Relaxed structures: NbCoGe

In NbCoGe, a fraction x of the Ge atoms was replaced by Si. Every composition used one cell of 12 atoms with 4 of these sites, and the atoms and the lattice relaxed.

NbCoGe (F-43m), relaxed in HSE06 (VASP):
{"group": "F-43m", "cell": {"a": 5.636}, "sites": [["Co", "4c", 0.25, 0.25, 0.25], ["Ge", "4b", 0, 0, 0.5], ["Nb", "4a", 0, 0, 0]]}

NbCoGe (F-43m), relaxed in PBEsol (VASP):
{"group": "F-43m", "cell": {"a": 5.64}, "sites": [["Co", "4c", 0.25, 0.25, 0.25], ["Ge", "4b", 0, 0, 0.5], ["Nb", "4a", 0, 0, 0]]}

NbCoGe (F-43m), relaxed in OFR2 (VASP):
{"group": "F-43m", "cell": {"a": 5.646}, "sites": [["Co", "4c", 0.25, 0.25, 0.25], ["Ge", "4b", 0, 0, 0.5], ["Nb", "4a", 0, 0, 0]]}

NbCoGe (F-43m), relaxed in revTPSS (VASP):
{"group": "F-43m", "cell": {"a": 5.63}, "sites": [["Co", "4c", 0.25, 0.25, 0.25], ["Ge", "4b", 0, 0, 0.5], ["Nb", "4a", 0, 0, 0]]}

Nb4Co4SiGe3 (P-43m), relaxed in HSE06 (VASP):
{"group": "P-43m", "cell": {"a": 5.617}, "sites": [["Co", "4e", 0.2525, 0.2525, 0.2525], ["Ge", "3d", 0, 0, 0.5], ["Nb", "1a", 0, 0, 0], ["Nb", "3c", 0, 0.5, 0.5], ["Si", "1b", 0.5, 0.5, 0.5]]}

Nb4Co4SiGe3 (P-43m), relaxed in r2SCAN (VASP):
{"group": "P-43m", "cell": {"a": 5.65}, "sites": [["Co", "4e", 0.2525, 0.2525, 0.2525], ["Ge", "3d", 0, 0, 0.5], ["Nb", "1a", 0, 0, 0], ["Nb", "3c", 0, 0.5, 0.5], ["Si", "1b", 0.5, 0.5, 0.5]]}

Nb4Co4SiGe3 (P-43m), relaxed in OFR2 (VASP):
{"group": "P-43m", "cell": {"a": 5.629}, "sites": [["Co", "4e", 0.2525, 0.2525, 0.2525], ["Ge", "3d", 0, 0, 0.5], ["Nb", "1a", 0, 0, 0], ["Nb", "3c", 0, 0.5, 0.5], ["Si", "1b", 0.5, 0.5, 0.5]]}

Nb4Co4SiGe3 (P-43m), relaxed in revTPSS (VASP):
{"group": "P-43m", "cell": {"a": 5.616}, "sites": [["Co", "4e", 0.2524, 0.2524, 0.2524], ["Ge", "3d", 0, 0, 0.5], ["Nb", "1a", 0, 0, 0], ["Nb", "3c", 0, 0.5, 0.5], ["Si", "1b", 0.5, 0.5, 0.5]]}

Nb2Co2SiGe (P-4m2), relaxed in PBEsol (VASP):
{"group": "P-4m2", "cell": {"a": 3.963, "c": 5.607}, "sites": [["Co", "2g", 0, 0.5, 0.7453], ["Ge", "1b", 0.5, 0.5, 0], ["Nb", "1a", 0, 0, 0], ["Nb", "1c", 0.5, 0.5, 0.5], ["Si", "1d", 0, 0, 0.5]]}

Nb2Co2SiGe (P-4m2), relaxed in r2SCAN (VASP):
{"group": "P-4m2", "cell": {"a": 3.982, "c": 5.633}, "sites": [["Co", "2g", 0, 0.5, 0.7452], ["Ge", "1b", 0.5, 0.5, 0], ["Nb", "1a", 0, 0, 0], ["Nb", "1c", 0.5, 0.5, 0.5], ["Si", "1d", 0, 0, 0.5]]}

Nb2Co2SiGe (P-4m2), relaxed in OFR2 (VASP):
{"group": "P-4m2", "cell": {"a": 3.968, "c": 5.614}, "sites": [["Co", "2g", 0, 0.5, 0.7453], ["Ge", "1b", 0.5, 0.5, 0], ["Nb", "1a", 0, 0, 0], ["Nb", "1c", 0.5, 0.5, 0.5], ["Si", "1d", 0, 0, 0.5]]}

Nb2Co2SiGe (P-4m2), relaxed in revTPSS (VASP):
{"group": "P-4m2", "cell": {"a": 3.962, "c": 5.605}, "sites": [["Co", "2g", 0, 0.5, 0.7454], ["Ge", "1b", 0.5, 0.5, 0], ["Nb", "1a", 0, 0, 0], ["Nb", "1c", 0.5, 0.5, 0.5], ["Si", "1d", 0, 0, 0.5]]}

Nb4Co4Si3Ge (P-43m), relaxed in PBEsol (VASP):
{"group": "P-43m", "cell": {"a": 5.589}, "sites": [["Co", "4e", 0.2523, 0.2523, 0.7477], ["Ge", "1a", 0, 0, 0], ["Nb", "1b", 0.5, 0.5, 0.5], ["Nb", "3d", 0, 0, 0.5], ["Si", "3c", 0, 0.5, 0.5]]}

Nb4Co4Si3Ge (P-43m), relaxed in r2SCAN (VASP):
{"group": "P-43m", "cell": {"a": 5.614}, "sites": [["Co", "4e", 0.2523, 0.2523, 0.7477], ["Ge", "1a", 0, 0, 0], ["Nb", "1b", 0.5, 0.5, 0.5], ["Nb", "3d", 0, 0, 0.5], ["Si", "3c", 0, 0.5, 0.5]]}

Nb4Co4Si3Ge (P-43m), relaxed in OFR2 (VASP):
{"group": "P-43m", "cell": {"a": 5.596}, "sites": [["Co", "4e", 0.2523, 0.2523, 0.7477], ["Ge", "1a", 0, 0, 0], ["Nb", "1b", 0.5, 0.5, 0.5], ["Nb", "3d", 0, 0, 0.5], ["Si", "3c", 0, 0.5, 0.5]]}

Nb4Co4Si3Ge (P-43m), relaxed in revTPSS (VASP):
{"group": "P-43m", "cell": {"a": 5.591}, "sites": [["Co", "4e", 0.2522, 0.2522, 0.7478], ["Ge", "1a", 0, 0, 0], ["Nb", "1b", 0.5, 0.5, 0.5], ["Nb", "3d", 0, 0, 0.5], ["Si", "3c", 0, 0.5, 0.5]]}

NbCoSi (F-43m), relaxed in HSE06 (VASP):
{"group": "F-43m", "cell": {"a": 5.561}, "sites": [["Co", "4c", 0.25, 0.25, 0.25], ["Nb", "4a", 0, 0, 0], ["Si", "4b", 0, 0, 0.5]]}

NbCoSi (F-43m), relaxed in OFR2 (VASP):
{"group": "F-43m", "cell": {"a": 5.579}, "sites": [["Co", "4c", 0.25, 0.25, 0.25], ["Nb", "4a", 0, 0, 0], ["Si", "4b", 0, 0, 0.5]]}

NbCoSi (F-43m), relaxed in revTPSS (VASP):
{"group": "F-43m", "cell": {"a": 5.579}, "sites": [["Co", "4c", 0.25, 0.25, 0.25], ["Nb", "4a", 0, 0, 0], ["Si", "4b", 0, 0, 0.5]]}
